Computed properties of Pt2CoPdGe2Si2 (Pm)

This crystal was derived from PtNiGeSi (Pm; itself made from PtSi by substitution) by making a 1 + 1 superlattice of Ni and Pd (100) planes (on the ordered crystal's own axes), then replacing Ni by Co.

Method
Structure relaxed by PBEsol in the program VASP. Relaxed separately: the machine-learned potential MACE-MPA-0.

Computing times, on virtual CPUs of a shared server
Method | k-points | One run
PBEsol (VASP) | 10×7×6 | 2.4 min on 4 CPUs
MACE-MPA-0 | n/a | under 1 s on 1 CPU
One run is the wall time to compute the 8-atom cell from scratch, at fixed geometry with those k-points, plus any analysis of its bands, orbitals and charges, which differs between methods.

The density of states is a broadened average over interpolated bands, and can be 20% or more from the value at the Fermi level itself. The properties listed below are for a state with no moment on Co.

Structure
The crystal is monoclinic, Pm (No. 6), with a = 5.483 Å, b = 3.511 Å, c = 6.036 Å, β = 90.2°. Its sites are Si 1a (0.834, 0, 0.594), 1b (0.173, 1/2, 0.437); Pd 1b (0.512, 1/2, 0.687); Co 1b (0.001, 1/2, 0.793); Ge 1a (0.290, 0, 0.897), 1b (0.687, 1/2, 0.071); Pt 1a (0.501, 0, 0.321), 1a (0.002, 0, 0.201).

Properties
Property | Method and value
Formation energy (eV/atom) | PBEsol gives −0.579, MACE-MPA-0 gives −0.521
Volume per atom (Å³) | PBEsol gives 14.52, MACE-MPA-0 gives 14.99
Bulk modulus (GPa) | MACE-MPA-0 gives 161
Density of states at E_F (states/eV per atom) | PBEsol gives 0.29

It has no band gap in PBEsol.

Stability
At 0 K, MACE-MPA-0 finds no imaginary vibration in a supercell of 64 atoms.